Relaxed structures: Li2GaAlO4

The amount of Ti in Li2GaAlO4 was varied, by putting it in place of one Al atom in cells of 64 and 32 atoms. In each cell the atoms and the lattice relaxed.

Ti substituting for Al in Li2GaAlO4 (C2221), 12.5% Ti, spin-polarized, relaxed in PBEsol:
64
Lattice="-7.4247 -0.0227 -6.3145 7.4247 -0.0227 -6.3145 0 -7.4948 -6.3416" pbc="T T T"
Li 0 -6.144 -17.381
O 0.172 -5.163 -15.72
O -1.406 -7.435 -14.36
Ga -0.01 -6.21 -14.218
O 1.387 -7.434 -14.09
O -0.177 -5.145 -12.728
Li 5.089 -7.512 -12.638
O 3.565 -6.159 -12.565
Al -1.321 -3.781 -12.643
Li 1.347 -3.781 -12.643
O -0.177 -2.418 -12.558
O -3.86 -6.155 -12.533
O -2.316 -3.875 -11.182
O 5.12 -3.871 -11.193
O 1.387 -0.128 -11.195
Li 0.049 -6.128 -11.081
Ga -3.739 -5.068 -11.055
Ga 3.719 -5.097 -11.068
Li -3.711 -2.372 -11.065
Li 3.678 -2.43 -11.109
Ga -0.01 -1.353 -11.067
O 2.305 -3.886 -10.957
O -5.126 -3.834 -10.936
O -1.406 -0.128 -10.925
O 3.884 -6.142 -9.566
O 0.172 -2.4 -9.565
O -3.702 -6.096 -9.505
Al -6.113 -3.775 -9.47
Li -1.36 -3.756 -9.483
Al 1.311 -3.765 -9.501
Li 6.065 -3.784 -9.488
O 3.723 -1.444 -9.465
Al -2.401 -0.034 -9.472
Li 2.247 -0.034 -9.472
O 0.167 -5.128 -9.427
O -3.54 -1.398 -9.405
O -1.351 -7.359 -7.997
O -5.12 -3.655 -8.014
O 2.298 -3.706 -8.034
Ga 0.069 -6.143 -7.896
Li 3.714 -5.169 -7.906
Li -3.747 -5.11 -7.862
Ga 3.686 -2.473 -7.915
Ga -3.706 -2.443 -7.903
Li 0 -1.419 -7.904
O 1.445 -7.393 -7.799
O -2.304 -3.669 -7.778
O 5.108 -3.665 -7.789
O -0.136 -5.108 -6.395
O -3.859 -1.381 -6.406
O 3.564 -1.386 -6.438
Al -1.296 -3.759 -6.328
Li 1.365 -3.759 -6.328
O -0.136 -2.409 -6.261
Al -5.002 -0.022 -6.305
Li -2.336 -0.029 -6.333
Al 2.422 -0.023 -6.324
O 1.445 -0.125 -4.857
Ga 0.069 -1.375 -4.76
O -1.351 -0.159 -4.659
O 0.167 -2.389 -3.229
Ti -2.44 -0.011 -3.157
Li 2.37 -0.011 -3.157
Li 0.049 -1.39 -1.575

Ti substituting for Al in Li2GaAlO4 (C2221), 25% Ti, spin-polarized, relaxed in PBEsol:
32
Lattice="7.4803 0 0 0 -7.5028 -0.0652 -3.7402 3.6973 -6.2748" pbc="T T T"
Li -2.365 -0.079 -6.3
Al 2.435 -0.08 -6.292
O -0.167 -2.414 -6.222
O 3.606 1.261 -6.205
O -2.324 -3.892 -4.918
Li 3.78 -2.42 -4.766
O 1.422 -0.166 -4.839
Li -0.032 1.334 -4.769
O 2.377 -3.955 -4.688
Ga -0.016 -1.349 -4.726
Ga 3.799 2.341 -4.73
O -1.409 -0.113 -4.621
O 0 -5.185 -3.197
Li -1.461 -3.778 -3.186
Ti 1.28 -3.778 -3.186
O 0 -2.372 -3.176
Li 2.398 -0.027 -3.154
Al 5.086 -0.027 -3.154
O 3.943 1.34 -3.191
O 3.943 -1.394 -3.117
O 2.377 -3.602 -1.685
O 6.072 0.059 -1.687
Ga -0.016 -6.208 -1.647
Li 3.78 -5.137 -1.606
Ga 3.799 -2.395 -1.577
O 5.157 -3.664 -1.454
Li -0.032 -1.388 -1.539
O 1.422 0.112 -1.468
O 7.313 -5.143 -0.151
Al 2.435 -7.477 -0.08
Li 5.115 -7.478 -0.073
O 3.606 -1.315 -0.102
